Relaxed structures: GeSb2S2Te2

In GeSb2S2Te2, every Sb atom was replaced by Sc, As, In or Bi. Each began in the structure of GeSb2S2Te2, and the atoms and the lattice relaxed within its symmetry.

GeSb2S2Te2 (I-4m2), unstable to distortion according to a learned potential, relaxed in r2SCAN:
{"group": "I-4m2", "cell": {"a": 5.766, "c": 11.862}, "sites": [["Ge", "2a", 0, 0, 0], ["S", "4f", 0, 0.5, 0.5177], ["Sb", "2b", 0, 0, 0.5], ["Sb", "2d", 0, 0.5, 0.75], ["Te", "4e", 0, 0, 0.2464]]}

GeSb2S2Te2 (I-4m2), unstable to distortion according to a learned potential, relaxed in PBEsol:
{"group": "I-4m2", "cell": {"a": 5.707, "c": 11.756}, "sites": [["Ge", "2a", 0, 0, 0], ["S", "4f", 0, 0.5, 0.5164], ["Sb", "2b", 0, 0, 0.5], ["Sb", "2d", 0, 0.5, 0.75], ["Te", "4e", 0, 0, 0.2458]]}

GeSb2S2Te2 (I-4m2), unstable to distortion according to a learned potential, relaxed in r2SCAN+rVV10:
{"group": "I-4m2", "cell": {"a": 5.737, "c": 11.794}, "sites": [["Ge", "2a", 0, 0, 0], ["S", "4f", 0, 0.5, 0.5164], ["Sb", "2b", 0, 0, 0.5], ["Sb", "2d", 0, 0.5, 0.75], ["Te", "4e", 0, 0, 0.246]]}

GeSc2S2Te2 (I-4m2), unstable to distortion according to a learned potential, relaxed in r2SCAN:
{"group": "I-4m2", "cell": {"a": 5.547, "c": 11.482}, "sites": [["Ge", "2a", 0, 0, 0], ["S", "4f", 0, 0.5, 0.5198], ["Sc", "2b", 0, 0, 0.5], ["Sc", "2d", 0, 0.5, 0.75], ["Te", "4e", 0, 0, 0.2544]]}

GeSc2S2Te2 (I-4m2), unstable to distortion according to a learned potential, relaxed in PBEsol:
{"group": "I-4m2", "cell": {"a": 5.471, "c": 11.354}, "sites": [["Ge", "2a", 0, 0, 0], ["S", "4f", 0, 0.5, 0.5185], ["Sc", "2b", 0, 0, 0.5], ["Sc", "2d", 0, 0.5, 0.75], ["Te", "4e", 0, 0, 0.2537]]}

GeAs2S2Te2 (I-4m2), unstable to distortion according to a learned potential, relaxed in r2SCAN:
{"group": "I-4m2", "cell": {"a": 5.481, "c": 11.441}, "sites": [["As", "2b", 0, 0, 0.5], ["As", "2d", 0, 0.5, 0.75], ["Ge", "2a", 0, 0, 0], ["S", "4f", 0, 0.5, 0.5222], ["Te", "4e", 0, 0, 0.2538]]}

GeAs2S2Te2 (I-4m2), unstable to distortion according to a learned potential, relaxed in PBEsol:
{"group": "I-4m2", "cell": {"a": 5.423, "c": 11.357}, "sites": [["As", "2b", 0, 0, 0.5], ["As", "2d", 0, 0.5, 0.75], ["Ge", "2a", 0, 0, 0], ["S", "4f", 0, 0.5, 0.5219], ["Te", "4e", 0, 0, 0.2538]]}

GeIn2S2Te2 (I-4m2), unstable to distortion according to a learned potential, relaxed in r2SCAN:
{"group": "I-4m2", "cell": {"a": 5.672, "c": 11.585}, "sites": [["Ge", "2a", 0, 0, 0], ["In", "2b", 0, 0, 0.5], ["In", "2d", 0, 0.5, 0.75], ["S", "4f", 0, 0.5, 0.5193], ["Te", "4e", 0, 0, 0.2509]]}

GeIn2S2Te2 (I-4m2), unstable to distortion according to a learned potential, relaxed in PBEsol:
{"group": "I-4m2", "cell": {"a": 5.608, "c": 11.523}, "sites": [["Ge", "2a", 0, 0, 0], ["In", "2b", 0, 0, 0.5], ["In", "2d", 0, 0.5, 0.75], ["S", "4f", 0, 0.5, 0.518], ["Te", "4e", 0, 0, 0.2494]]}

GeBi2S2Te2 (I-4m2), unstable to distortion according to a learned potential, relaxed in r2SCAN:
{"group": "I-4m2", "cell": {"a": 5.899, "c": 12.029}, "sites": [["Bi", "2b", 0, 0, 0.5], ["Bi", "2d", 0, 0.5, 0.75], ["Ge", "2a", 0, 0, 0], ["S", "4f", 0, 0.5, 0.5138], ["Te", "4e", 0, 0, 0.2424]]}

GeBi2S2Te2 (I-4m2), unstable to distortion according to a learned potential, relaxed in PBEsol:
{"group": "I-4m2", "cell": {"a": 5.838, "c": 11.92}, "sites": [["Bi", "2b", 0, 0, 0.5], ["Bi", "2d", 0, 0.5, 0.75], ["Ge", "2a", 0, 0, 0], ["S", "4f", 0, 0.5, 0.5126], ["Te", "4e", 0, 0, 0.2417]]}

GeBi2S2Te2 (I-4m2), unstable to distortion according to a learned potential, relaxed in r2SCAN+rVV10:
{"group": "I-4m2", "cell": {"a": 5.869, "c": 11.956}, "sites": [["Bi", "2b", 0, 0, 0.5], ["Bi", "2d", 0, 0.5, 0.75], ["Ge", "2a", 0, 0, 0], ["S", "4f", 0, 0.5, 0.5124], ["Te", "4e", 0, 0, 0.2421]]}

GeAs2S2Te2 (I-4m2), held on the lattice of GeSb2S2Te2, relaxed in r2SCAN:
{"group": "I-4m2", "cell": {"a": 5.767, "c": 11.83}, "sites": [["As", "2b", 0, 0, 0.5], ["As", "2d", 0, 0.5, 0.75], ["Ge", "2a", 0, 0, 0], ["S", "4f", 0, 0.5, 0.5276], ["Te", "4e", 0, 0, 0.2567]]}

GeAs2S2Te2 (I-4m2), held on the lattice of GeSb2S2Te2, relaxed in PBEsol:
{"group": "I-4m2", "cell": {"a": 5.708, "c": 11.723}, "sites": [["As", "2b", 0, 0, 0.5], ["As", "2d", 0, 0.5, 0.75], ["Ge", "2a", 0, 0, 0], ["S", "4f", 0, 0.5, 0.5272], ["Te", "4e", 0, 0, 0.2565]]}
